Relaxed structures: NbCo2B2

Films of NbCo2B2 with (010) faces were cut to different thicknesses. Each has the bulk's composition, and bare surfaces. Indices refer to the conventional cell of the ordered crystal (Cmc21). The in-plane lattice was held at the bulk's, and all atoms relaxed.

NbCo2B2 (Cmc21), relaxed in PBEsol (VASP):
{"group": "Cmc2_1", "cell": {"a": 3.182, "b": 9.486, "c": 6.289}, "sites": [["B", "4a", 0, 0.2551, 0.3032], ["B", "4a", 0, 0.4325, 0.1859], ["Co", "4a", 0, 0.1918, 0.6123], ["Co", "4a", 0, 0.3835, 0.8519], ["Nb", "4a", 0, 0.0854, 0.9995]]}

The (010) surface of NbCo2B2 (Cmc21), 4.7 Å film, relaxed in r2SCAN (VASP):
10
Lattice="6.3078 0 0 0 3.2015 0 0 0 16.4617" pbc="T T F"
B 1.905 1.601 6.664
Nb 0.097 0 6.837
Co 4.1 1.601 6.957
Co 2.438 0 7.617
B 4.373 0 8.123
B 1.219 1.601 8.339
Co 5.592 1.601 8.845
Co 0.946 0 9.505
Nb 3.251 1.601 9.625
B 5.059 0 9.797

The (010) surface of NbCo2B2 (Cmc21), 4.7 Å film, relaxed in PBEsol (VASP):
10
Lattice="6.2885 0 0 0 3.1817 0 0 0 16.4617" pbc="T T F"
B 1.899 1.591 6.646
Nb 0.087 0 6.854
Co 4.088 1.591 6.957
Co 2.435 0 7.615
B 4.365 0 8.145
B 1.221 1.591 8.317
Co 5.58 1.591 8.847
Co 0.943 0 9.505
Nb 3.231 1.591 9.608
B 5.043 0 9.816

The (010) surface of NbCo2B2 (Cmc21), 9.5 Å film, relaxed in r2SCAN (VASP):
20
Lattice="6.3078 0 0 0 3.2015 0 0 0 21.2046" pbc="T T F"
B 1.952 1.601 6.65
Nb 0.059 0 6.839
Co 4.083 1.601 6.962
Co 2.439 0 7.608
B 4.374 0 8.222
B 1.232 1.601 8.265
Co 5.6 1.601 8.766
Co 0.945 0 9.492
Nb 3.173 1.601 9.821
B 5.124 0 9.939
B 1.97 0 11.266
Nb 0.019 1.601 11.384
Co 4.099 0 11.712
Co 2.446 1.601 12.439
B 4.386 1.601 12.939
B 1.22 0 12.983
Co 5.593 0 13.596
Co 0.929 1.601 14.243
Nb 3.213 0 14.366
B 5.106 1.601 14.554

The (010) surface of NbCo2B2 (Cmc21), 9.5 Å film, relaxed in PBEsol (VASP):
20
Lattice="6.2885 0 0 0 3.1817 0 0 0 21.2046" pbc="T T F"
B 1.933 1.591 6.639
Nb 0.053 0 6.85
Co 4.074 1.591 6.965
Co 2.435 0 7.61
B 4.363 0 8.241
B 1.231 1.591 8.261
Co 5.583 1.591 8.774
Co 0.945 0 9.493
Nb 3.162 1.591 9.809
B 5.113 0 9.951
B 1.969 0 11.253
Nb 0.018 1.591 11.395
Co 4.089 0 11.712
Co 2.438 1.591 12.43
B 4.376 1.591 12.944
B 1.219 0 12.964
Co 5.579 0 13.594
Co 0.93 1.591 14.24
Nb 3.197 0 14.355
B 5.078 1.591 14.565

The (010) surface of NbCo2B2 (Cmc21), 14.2 Å film, relaxed in r2SCAN (VASP):
30
Lattice="6.3078 0 0 0 3.2015 0 0 0 25.9476" pbc="T T F"
B 1.944 1.601 6.649
Nb 0.054 0 6.836
Co 4.081 1.601 6.962
Co 2.433 0 7.604
B 4.371 0 8.22
B 1.228 1.601 8.268
Co 5.598 1.601 8.763
Co 0.942 0 9.492
Nb 3.176 1.601 9.813
B 5.119 0 9.944
B 1.991 0 11.253
Nb 0.011 1.601 11.412
Co 4.088 0 11.705
Co 2.455 1.601 12.428
B 1.248 0 12.928
B 4.402 1.601 13.02
Co 5.609 0 13.52
Co 0.934 1.601 14.243
Nb 3.164 0 14.536
B 5.145 1.601 14.694
B 1.965 1.601 16.004
Nb 0.022 0 16.135
Co 4.096 1.601 16.456
Co 2.445 0 17.184
B 4.382 0 17.68
B 1.217 1.601 17.728
Co 5.587 1.601 18.344
Co 0.927 0 18.986
Nb 3.208 1.601 19.112
B 5.098 0 19.298

The (010) surface of NbCo2B2 (Cmc21), 14.2 Å film, relaxed in PBEsol (VASP):
30
Lattice="6.2885 0 0 0 3.1817 0 0 0 25.9476" pbc="T T F"
B 1.926 1.591 6.642
Nb 0.048 0 6.851
Co 4.071 1.591 6.97
Co 2.428 0 7.607
B 4.359 0 8.242
B 1.228 1.591 8.266
Co 5.58 1.591 8.775
Co 0.939 0 9.496
Nb 3.162 1.591 9.807
B 5.106 0 9.957
B 1.986 0 11.247
Nb 0.01 1.591 11.416
Co 4.081 0 11.71
Co 2.449 1.591 12.424
B 1.247 0 12.921
B 4.392 1.591 13.027
Co 5.593 0 13.524
Co 0.937 1.591 14.238
Nb 3.154 0 14.531
B 5.13 1.591 14.7
B 1.962 1.591 15.99
Nb 0.018 0 16.14
Co 4.084 1.591 16.452
Co 2.436 0 17.173
B 4.372 0 17.681
B 1.215 1.591 17.705
Co 5.573 1.591 18.341
Co 0.927 0 18.978
Nb 3.192 1.591 19.096
B 5.07 0 19.306

The (010) surface of NbCo2B2 (Cmc21), 19.0 Å film, relaxed in r2SCAN (VASP):
40
Lattice="6.3078 0 0 0 3.2015 0 0 0 30.6905" pbc="T T F"
B 1.941 1.601 6.64
Nb 0.056 0 6.823
Co 4.079 1.601 6.953
Co 2.434 0 7.596
B 4.371 0 8.21
B 1.228 1.601 8.259
Co 5.596 1.601 8.755
Co 0.941 0 9.483
Nb 3.173 1.601 9.808
B 5.119 0 9.935
B 1.988 0 11.248
Nb 0.008 1.601 11.402
Co 4.091 0 11.697
Co 2.451 1.601 12.423
B 1.243 0 12.925
B 4.401 1.601 13.016
Co 5.604 0 13.519
Co 0.932 1.601 14.239
Nb 3.165 0 14.533
B 5.139 1.601 14.698
B 1.985 1.601 15.992
Nb 0.011 0 16.158
Co 4.086 1.601 16.451
Co 2.45 0 17.171
B 1.247 1.601 17.674
B 4.397 0 17.765
Co 5.605 1.601 18.268
Co 0.937 0 18.993
Nb 3.162 1.601 19.289
B 5.142 0 19.443
B 1.965 0 20.755
Nb 0.019 1.601 20.882
Co 4.095 0 21.207
Co 2.442 1.601 21.935
B 4.382 1.601 22.431
B 1.217 0 22.48
Co 5.588 0 23.094
Co 0.925 1.601 23.738
Nb 3.21 0 23.867
B 5.095 1.601 24.051

The (010) surface of NbCo2B2 (Cmc21), 19.0 Å film, relaxed in PBEsol (VASP):
40
Lattice="6.2885 0 0 0 3.1817 0 0 0 30.6905" pbc="T T F"
B 1.922 1.591 6.64
Nb 0.048 0 6.85
Co 4.068 1.591 6.969
Co 2.428 0 7.607
B 4.359 0 8.241
B 1.226 1.591 8.266
Co 5.577 1.591 8.775
Co 0.937 0 9.495
Nb 3.158 1.591 9.809
B 5.105 0 9.957
B 1.984 0 11.248
Nb 0.009 1.591 11.415
Co 4.083 0 11.708
Co 2.446 1.591 12.423
B 1.243 0 12.924
B 4.39 1.591 13.026
Co 5.589 0 13.527
Co 0.933 1.591 14.239
Nb 3.153 0 14.532
B 5.124 1.591 14.706
B 1.98 1.591 15.984
Nb 0.009 0 16.158
Co 4.078 1.591 16.452
Co 2.445 0 17.163
B 1.246 1.591 17.664
B 4.388 0 17.766
Co 5.59 1.591 18.267
Co 0.939 0 18.982
Nb 3.153 1.591 19.275
B 5.128 0 19.442
B 1.961 0 20.734
Nb 0.014 1.591 20.882
Co 4.082 0 21.196
Co 2.433 1.591 21.915
B 1.214 0 22.45
B 4.37 1.591 22.425
Co 5.572 0 23.083
Co 0.924 1.591 23.722
Nb 3.192 0 23.841
B 5.066 1.591 24.05
